Relaxed structures: LaHfP2

One point defect at a time was put into LaHfP2: P vacancy; La vacancy; Hf-on-La antisite. The perfect cell has 28 atoms. Its lattice was held, and the atoms relaxed.

LaHfP2 (R-3m), relaxed in r2SCAN (VASP):
{"group": "R-3m", "cell": {"a": 3.918, "c": 19.819}, "sites": [["Hf", "3b", 0, 0, 0.5], ["La", "3a", 0, 0, 0], ["P", "6c", 0, 0, 0.2381]]}

A neutral P vacancy in LaHfP2 (R-3m), 28-atom cell, relaxed in r2SCAN (VASP):
{"group": "R3", "cell": {"a": 10.367, "c": 19.819}, "sites": [["Hf", "3a", 0, 0, 0.4999], ["Hf", "9b", 0.0466, 0.2386, 0.1665], ["Hf", "9b", 0.1298, 0.715, 0.5027], ["La", "3a", 0, 0, 0.9997], ["La", "9b", 0.0475, 0.24, 0.6651], ["La", "9b", 0.1438, 0.7151, 0.0005], ["P", "3a", 0, 0, 0.2377], ["P", "9b", 0.0454, 0.2354, 0.9032], ["P", "9b", 0.0491, 0.2394, 0.4285], ["P", "9b", 0.1423, 0.7142, 0.7614], ["P", "9b", 0.1437, 0.7156, 0.2391]]}

A neutral P vacancy in LaHfP2 (R-3m), 28-atom cell, relaxed in PBEsol (VASP):
{"group": "R3", "cell": {"a": 10.252, "c": 19.615}, "sites": [["Hf", "3a", 0, 0, 0.5002], ["Hf", "9b", 0.048, 0.7973, 0.1642], ["Hf", "9b", 0.1412, 0.4282, 0.5002], ["La", "3a", 0, 0, 0.0003], ["La", "9b", 0.0486, 0.8106, 0.6662], ["La", "9b", 0.1412, 0.427, 0.0014], ["P", "3a", 0, 0, 0.7619], ["P", "9b", 0.0475, 0.809, 0.9057], ["P", "9b", 0.0488, 0.8103, 0.4272], ["P", "9b", 0.1428, 0.4312, 0.7627], ["P", "9b", 0.1431, 0.4271, 0.2386]]}

A neutral La vacancy in LaHfP2 (R-3m), 28-atom cell, relaxed in r2SCAN (VASP):
{"group": "R-3", "cell": {"a": 10.367, "c": 19.819}, "sites": [["Hf", "3b", 0, 0, 0.5], ["Hf", "18f", 0.0456, 0.235, 0.1662], ["La", "18f", 0.0524, 0.2457, 0.6666], ["P", "6c", 0, 0, 0.2401], ["P", "18f", 0.0463, 0.2349, 0.9041], ["P", "18f", 0.0478, 0.2379, 0.4283]]}

A neutral La vacancy in LaHfP2 (R-3m), 28-atom cell, relaxed in PBEsol (VASP):
{"group": "R-3", "cell": {"a": 10.252, "c": 19.615}, "sites": [["Hf", "3b", 0, 0, 0.5], ["Hf", "18f", 0.0453, 0.8096, 0.1667], ["La", "18f", 0.0521, 0.8069, 0.6666], ["P", "6c", 0, 0, 0.2406], ["P", "18f", 0.0456, 0.813, 0.9049], ["P", "18f", 0.048, 0.81, 0.4278]]}

A neutral Hf-on-La antisite in LaHfP2 (R-3m), 28-atom cell, relaxed in r2SCAN (VASP):
{"group": "R-3", "cell": {"a": 10.367, "c": 19.819}, "sites": [["Hf", "3a", 0, 0, 0], ["Hf", "3b", 0, 0, 0.5], ["Hf", "18f", 0.0445, 0.2365, 0.1668], ["La", "18f", 0.0507, 0.2413, 0.6668], ["P", "6c", 0, 0, 0.2386], ["P", "18f", 0.0427, 0.2228, 0.9088], ["P", "18f", 0.0496, 0.2397, 0.4289]]}

A neutral Hf-on-La antisite in LaHfP2 (R-3m), 28-atom cell, relaxed in PBEsol (VASP):
{"group": "R-3", "cell": {"a": 10.252, "c": 19.615}, "sites": [["Hf", "3a", 0, 0, 0], ["Hf", "3b", 0, 0, 0.5], ["Hf", "18f", 0.0432, 0.8054, 0.1674], ["La", "18f", 0.0509, 0.8096, 0.6669], ["P", "6c", 0, 0, 0.2388], ["P", "18f", 0.042, 0.8193, 0.9089], ["P", "18f", 0.05, 0.8104, 0.4282]]}
